Relaxed structures: Ta2C

In Ta2C, every Ta atom was replaced by Sc or V. Each began in the structure of Ta2C, and the atoms and the lattice relaxed within its symmetry.

Ta2C (P-3m1), relaxed in PBE (GPAW):
{"group": "P-3m1", "cell": {"a": 3.124, "c": 4.963}, "sites": [["C", "1a", 0, 0, 0], ["Ta", "2d", "1/3", "2/3", 0.253]]}

Sc2C (P-3m1), relaxed in PBE (GPAW):
{"group": "P-3m1", "cell": {"a": 3.32, "c": 5.661}, "sites": [["C", "1a", 0, 0, 0], ["Sc", "2d", "1/3", "2/3", 0.217]]}

V2C (P-3m1), relaxed in PBE (GPAW):
{"group": "P-3m1", "cell": {"a": 2.896, "c": 4.53}, "sites": [["C", "1a", 0, 0, 0], ["V", "2d", "1/3", "2/3", 0.2539]]}

V2C (P-3m1), relaxed in LDA (Quantum ESPRESSO):
{"group": "P-3m1", "cell": {"a": 2.839, "c": 4.437}, "sites": [["C", "1a", 0, 0, 0], ["V", "2d", "1/3", "2/3", 0.2546]]}

V2C (P-3m1), held on the lattice of Ta2C, relaxed in PBE (GPAW):
{"group": "P-3m1", "cell": {"a": 3.124, "c": 4.963}, "sites": [["C", "1a", 0, 0, 0], ["V", "2d", "1/3", "2/3", 0.2099]]}

V2C (P-3m1), held on the lattice of Ta2C, relaxed in LDA (Quantum ESPRESSO):
{"group": "P-3m1", "cell": {"a": 3.077, "c": 4.891}, "sites": [["C", "1a", 0, 0, 0], ["V", "2d", "1/3", "2/3", 0.2079]]}
